Relaxed structures: In2SnSe

In In2SnSe, every Se atom was replaced by S or Te. Each began in the structure of In2SnSe, and the atoms and the lattice relaxed within its symmetry.

In2SnSe (I-42d), relaxed in LDA (Quantum ESPRESSO):
{"group": "I-42d", "cell": {"a": 6.257, "c": 12.727}, "sites": [["In", "8d", 0.2463, 0.75, 0.625], ["Se", "4b", 0, 0, 0.5], ["Sn", "4a", 0, 0, 0]]}

In2SnS (I-42d), relaxed in LDA (Quantum ESPRESSO):
{"group": "I-42d", "cell": {"a": 6.117, "c": 12.485}, "sites": [["In", "8d", 0.2314, 0.75, 0.625], ["S", "4b", 0, 0, 0.5], ["Sn", "4a", 0, 0, 0]]}

In2SnTe (I-42d), relaxed in LDA (Quantum ESPRESSO):
{"group": "I-42d", "cell": {"a": 6.474, "c": 13.091}, "sites": [["In", "8d", 0.2312, 0.75, 0.125], ["Sn", "4a", 0, 0, 0], ["Te", "4b", 0, 0, 0.5]]}

In2SnS (I-42d), held on the lattice of In2SnSe, relaxed in LDA (Quantum ESPRESSO):
{"group": "I-42d", "cell": {"a": 6.257, "c": 12.727}, "sites": [["In", "8d", 0.233, 0.75, 0.625], ["S", "4b", 0, 0, 0.5], ["Sn", "4a", 0, 0, 0]]}
